Relaxed structures: LiTlSSe

In LiTlSSe, every Li atom was replaced by Na, K or Ag. Each began in the structure of LiTlSSe, and the atoms and the lattice relaxed within its symmetry.

LiTlSSe (I212121), relaxed in BLYP (SIESTA):
{"group": "I2_12_12_1", "cell": {"a": 6.011, "b": 6.129, "c": 12.321}, "sites": [["Li", "4c", 0, 0.25, 0.6117], ["S", "4b", 0.25, 0.4878, 0.5], ["Se", "4a", 0.216, 0, 0.75], ["Tl", "4c", 0, 0.25, 0.1244]]}

NaTlSSe (I212121), relaxed in PBEsol (our DFT code) (doubtful: two programs disagree under PBEsol):
{"group": "I2_12_12_1", "cell": {"a": 6.526, "b": 6.678, "c": 10.816}, "sites": [["Na", "4c", 0, 0.25, 0.6059], ["S", "4b", 0.25, 0.4635, 0], ["Se", "4a", 0.2334, 0, 0.25], ["Tl", "4c", 0, 0.25, 0.1234]]}

NaTlSSe (I212121), relaxed in BLYP (SIESTA) (doubtful: it relaxed to a cell whose proportions differ from the given one's by over 8%):
{"group": "I2_12_12_1", "cell": {"a": 6.581, "b": 6.712, "c": 12.15}, "sites": [["Na", "4c", 0, 0.25, 0.6125], ["S", "4b", 0.25, 0.4729, 0], ["Se", "4a", 0.2399, 0, 0.25], ["Tl", "4c", 0, 0.25, 0.1227]]}

KTlSSe (I212121), unstable to distortion according to a learned potential, relaxed in PBEsol (our DFT code):
{"group": "I2_12_12_1", "cell": {"a": 7.4, "b": 7.476, "c": 9.086}, "sites": [["K", "4c", 0, 0.25, 0.4036], ["S", "4b", 0.25, 0.0675, 0], ["Se", "4a", 0.1944, 0.5, 0.75], ["Tl", "4c", 0, 0.25, 0.8822]]}

KTlSSe (I212121), unstable to distortion according to a learned potential, relaxed in BLYP (SIESTA) (doubtful: it relaxed to a cell whose proportions differ from the given one's by over 8%):
{"group": "I2_12_12_1", "cell": {"a": 7.511, "b": 7.601, "c": 10.549}, "sites": [["K", "4c", 0, 0.25, 0.3945], ["S", "4b", 0.25, 0.0647, 0], ["Se", "4a", 0.1972, 0.5, 0.75], ["Tl", "4c", 0, 0.25, 0.8801]]}

AgTlSSe (I212121), relaxed in BLYP (SIESTA):
{"group": "I2_12_12_1", "cell": {"a": 6.226, "b": 6.329, "c": 12.637}, "sites": [["Ag", "4c", 0, 0.25, 0.6111], ["S", "4b", 0.25, 0.4978, 0.5], ["Se", "4a", 0.2298, 0, 0.75], ["Tl", "4c", 0, 0.25, 0.124]]}
